Relaxed structures: Pd

Films of Pd with (0001) faces were cut to different thicknesses. Each has the bulk's composition, and bare surfaces. The in-plane lattice was held at the bulk's, and all atoms relaxed.

The (0001) surface of Pd (P63/mmc), 4.6 Å film, relaxed in PBE (VASP):
2
Lattice="2.7682 0 0 -1.3841 2.3973 0 0 0 15.3149" pbc="T T F"
Pd 0 1.598 6.506
Pd 1.384 0.799 8.809

The (0001) surface of Pd (P63/mmc), 9.3 Å film, relaxed in PBE (VASP):
4
Lattice="2.7682 0 0 -1.3841 2.3973 0 0 0 19.9446" pbc="T T F"
Pd 0 1.598 6.514
Pd 1.384 0.799 8.826
Pd 0 1.598 11.119
Pd 1.384 0.799 13.431

The (0001) surface of Pd (P63/mmc), 13.9 Å film, relaxed in PBE (VASP):
6
Lattice="2.7682 0 0 -1.3841 2.3973 0 0 0 24.5744" pbc="T T F"
Pd 0 1.598 6.51
Pd 1.384 0.799 8.822
Pd 0 1.598 11.126
Pd 1.384 0.799 13.448
Pd 0 1.598 15.752
Pd 1.384 0.799 18.064

The (0001) surface of Pd (P63/mmc), 18.5 Å film, relaxed in PBE (VASP):
8
Lattice="2.7682 0 0 -1.3841 2.3973 0 0 0 29.2041" pbc="T T F"
Pd 0 1.598 6.509
Pd 1.384 0.799 8.818
Pd 0 1.598 11.123
Pd 1.384 0.799 13.444
Pd 0 1.598 15.76
Pd 1.384 0.799 18.081
Pd 0 1.598 20.386
Pd 1.384 0.799 22.696
